In3Ga2P5 (R3m)

The starting structure is that of InP (F-43m), with 2/5 of the In replaced by Ga in one ordered arrangement.

Structure relaxed by PBEsol in the program VASP. Relaxed separately: the machine-learned potential PET-OMat-S.

Computing times, on virtual CPUs of a shared server
Method | k-points | One run
PBEsol (VASP) | 8×8×8 | 3.3 min on 4 CPUs
PET-OMat-S | n/a | under 1 s on 1 CPU
One run is the wall time to compute the 10-atom cell from scratch, at fixed geometry with those k-points, plus any analysis of its bands, orbitals and charges, which differs between methods.

The formation energy's elemental references include orthorhombic P.

The crystal is trigonal (R3m). Its primitive cell in extended XYZ format, in Å:
10
Lattice="2.0151 0 3.4903 4.0302 0 0 -2.0151 16.5265 1.1634" pbc="T T T"
P 2.015 2.387 3.49
P 4.03 5.845 2.327
P 2.015 9.319 1.163
P 2.015 12.397 3.49
P 0 15.461 2.327
Ga 2.015 10.035 3.49
Ga 0 13.111 2.327
In 2.015 16.383 1.163
In 4.03 3.314 2.327
In 2.015 6.774 1.163

In has 4 P at 2.50 to 2.55 Å; Ga has 4 P at 2.35 to 2.43 Å.

Property | Method and value
Band gap (eV) | PBEsol gives 0.66
Formation energy (eV/atom) | PBEsol gives −0.250, PET-OMat-S gives −0.275
Volume per atom (Å³) | PBEsol gives 23.25, PET-OMat-S gives 24.20
Bulk modulus (GPa) | PET-OMat-S gives 64
Harmonic-mean electron mass (m_e) | PBEsol gives 0.068
Harmonic-mean hole mass (m_e) | PBEsol gives 0.16
Highest TO phonon at Γ (cm⁻¹) | PBEsol gives 364, PET-OMat-S gives 353

In PBEsol the gap is direct; the valence edge is mainly P p; the conduction edge is mainly P s and Ga s.

At 0 K, PBEsol finds no imaginary vibration at the zone centre.